Crystal record: Cs2HgPbS4 (C2)

Cs2HgPbS4 was modelled from Cs2HgSnS4 (C2) by replacing Sn by Pb.

Method
We optimised the atoms and lattice with plane-wave r2SCAN in our DFT code, keeping the symmetry. We then ran the hybrid HSE06 (our DFT code) on the result. For comparison we relaxed it with PBEsol (our DFT code) and the machine-learned potential PET-OMat-S.

Computing times, on virtual CPUs of a shared AMD EPYC server
Method | k-points | One run
r2SCAN (our DFT code) | 4×4×5 | 95 s on 1 CPU
PBEsol (our DFT code) | 4×4×5 | 43 s on 1 CPU
LAK (VASP) | 4×4×5 | not given
HSE06 (our DFT code) | 3×3×3 | 82 s on 1 CPU
TPSSh (VASP) | 3×3×3 | not given
PET-OMat-S | n/a | under 1 s on 1 CPU
One run is the wall time to compute the 8-atom cell from scratch, at fixed geometry with those k-points, plus any analysis of its bands, orbitals and charges, which differs between methods.

Spin-orbit coupling is left out of the properties listed below, though the crystal holds Hg and Pb. The formation energy's elemental references include the S8 molecule.

Structure
The crystal is monoclinic (C2). Its primitive cell in fractional coordinates:
a, b, c = 6.985, 6.985, 7.58 Å; α, β, γ = 121.29°, 121.29°, 78.77°
S 0.6731 0.6184 0.4131
S 0.3816 0.3269 0.5869
S 0.0537 0.3942 0.8794
S 0.6058 0.9463 0.1206
Pb 0.701 0.299 0.5
Cs 0.0139 0.9861 0
Cs 0.1881 0.8119 0.5
Hg 0.5114 0.4886 0

Hg has 4 S at 2.38 to 2.94 Å; Pb has 4 S at 2.46 to 2.58 Å.

Properties
Property | r2SCAN | HSE06 | PBEsol | PET-OMat-S
Band gap (eV) | 1.53 | 2.09 | 1.05 | n/a
Formation energy (eV/atom) | −0.784 | n/a | −0.640 | −0.611
Volume per atom (Å³) | 33.58 | n/a | 32.21 | 35.12
Mean static permittivity | 11.2 | n/a | n/a | n/a
Bulk modulus (GPa) | n/a | n/a | 22 | 18
Harmonic-mean electron mass (m_e) | 0.585 | n/a | 0.456 | n/a

In r2SCAN the gap is direct; the valence edge is mainly S p. AK13 in the program VASP disagrees on the harmonic-mean electron mass, giving 1.555 m_e.

Stability
At 0 K, r2SCAN finds no imaginary vibration at the zone centre.